Relaxed structures: LaAl3Si

One point defect at a time was put into LaAl3Si: Al vacancy (4-fold site); Al-on-Si antisite; La vacancy. The perfect cell has 25 atoms. Its lattice was held, and the atoms relaxed.

LaAl3Si (I4mm), relaxed in PBEsol (VASP):
{"group": "I4mm", "cell": {"a": 4.213, "c": 11.136}, "sites": [["Al", "2a", 0, 0, 0.6176], ["Al", "4b", 0, 0.5, 0.2562], ["La", "2a", 0, 0, 0.0001], ["Si", "2a", 0, 0, 0.3931]]}

A neutral Al vacancy (4-fold site) in LaAl3Si (I4mm), 25-atom cell, relaxed in r2SCAN (VASP):
24
Lattice="6.3785 2.1262 5.5628 -2.1262 6.3785 5.5628 2.1262 -6.3785 5.5628" pbc="T T T"
La 0.023 0.001 0.023
Al 2.091 0.026 2.724
Al -0.032 2.136 2.7
La 2.126 -2.126 5.526
La 2.103 2.125 5.586
Si 4.263 -0.003 6.692
Si 4.242 4.256 6.692
Si 4.263 -4.241 6.804
Si 0 4.252 6.822
Al 4.212 -2.114 8.264
Al 2.158 -0.01 8.263
Al 6.344 -0.042 8.335
Al 0.035 2.1 8.287
Al 4.252 2.126 8.263
Al 2.161 4.294 8.335
Al 6.37 -2.347 9.692
Al 2.135 6.6 9.692
Al 2.126 -2.126 9.835
Al 2.144 2.118 9.829
Al 6.361 2.134 9.829
La 4.257 -0.003 11.152
La 4.248 4.256 11.152
Si 6.368 2.115 12.367
Al 6.419 -0.012 13.827

A neutral Al vacancy (4-fold site) in LaAl3Si (I4mm), 25-atom cell, relaxed in PBEsol (VASP):
24
Lattice="6.3188 2.1063 5.5678 -2.1063 6.3188 5.5678 2.1063 -6.3188 5.5678" pbc="T T T"
La 0.054 0.009 0.055
Al 2.065 0.019 2.739
Al -0.024 2.109 2.695
La 2.106 -2.106 5.535
La 2.052 2.097 5.623
Si 4.22 0.008 6.651
Si 4.279 -4.199 6.822
Si 0 4.213 6.825
Al 4.163 -2.074 8.255
Al 2.13 -0.003 8.263
Al 0.041 2.087 8.307
Al 4.213 2.106 8.252
Al 6.273 -0.077 8.359
Al 2.152 4.289 8.359
Al 6.301 -2.458 9.673
Al 2.124 6.67 9.673
Al 2.106 -2.106 9.864
Al 2.137 2.11 9.868
Al 6.288 2.103 9.868
La 4.22 -0.025 11.156
La 4.205 4.238 11.156
Si 6.311 -2.114 12.218
Si 6.253 2.093 12.389
Al 6.368 -0.032 13.823

A neutral Al-on-Si antisite in LaAl3Si (I4mm), 25-atom cell, relaxed in r2SCAN (VASP):
{"group": "I4", "cell": {"a": 9.509, "c": 11.126}, "sites": [["Al", "2a", 0, 0, 0.3888], ["Al", "2a", 0, 0, 0.6223], ["Al", "4b", 0, 0.5, 0.2564], ["Al", "8c", 0.1002, 0.6985, 0.1186], ["Al", "8c", 0.1014, 0.2004, 0.7569], ["Al", "8c", 0.1024, 0.2042, 0.2544], ["La", "2a", 0, 0, 0.001], ["La", "8c", 0.1019, 0.6988, 0.5014], ["Si", "8c", 0.0978, 0.7002, 0.8917]]}

A neutral Al-on-Si antisite in LaAl3Si (I4mm), 25-atom cell, relaxed in PBEsol (VASP):
{"group": "I4", "cell": {"a": 9.42, "c": 11.136}, "sites": [["Al", "2a", 0, 0, 0.39], ["Al", "2a", 0, 0, 0.6203], ["Al", "4b", 0, 0.5, 0.2569], ["Al", "8c", 0.1005, 0.6984, 0.1168], ["Al", "8c", 0.1011, 0.2004, 0.7574], ["Al", "8c", 0.1024, 0.2044, 0.2543], ["La", "2a", 0, 0, 0.9997], ["La", "8c", 0.1021, 0.6982, 0.5012], ["Si", "8c", 0.0982, 0.7001, 0.8936]]}

A neutral La vacancy in LaAl3Si (I4mm), 25-atom cell, relaxed in r2SCAN (VASP):
{"group": "I4", "cell": {"a": 9.509, "c": 11.126}, "sites": [["Al", "2a", 0, 0, 0.6217], ["Al", "4b", 0, 0.5, 0.2507], ["Al", "8c", 0.0986, 0.2009, 0.259], ["Al", "8c", 0.0991, 0.7098, 0.1169], ["Al", "8c", 0.101, 0.2031, 0.7573], ["La", "8c", 0.0952, 0.6979, 0.5023], ["Si", "2a", 0, 0, 0.397], ["Si", "8c", 0.0996, 0.7016, 0.8887]]}

A neutral La vacancy in LaAl3Si (I4mm), 25-atom cell, relaxed in PBEsol (VASP):
{"group": "I4", "cell": {"a": 9.42, "c": 11.136}, "sites": [["Al", "2a", 0, 0, 0.6208], ["Al", "4b", 0, 0.5, 0.25], ["Al", "8c", 0.0984, 0.2005, 0.2606], ["Al", "8c", 0.0985, 0.7117, 0.1148], ["Al", "8c", 0.1016, 0.2034, 0.7568], ["La", "8c", 0.0947, 0.6984, 0.5019], ["Si", "2a", 0, 0, 0.3991], ["Si", "8c", 0.099, 0.7013, 0.8901]]}
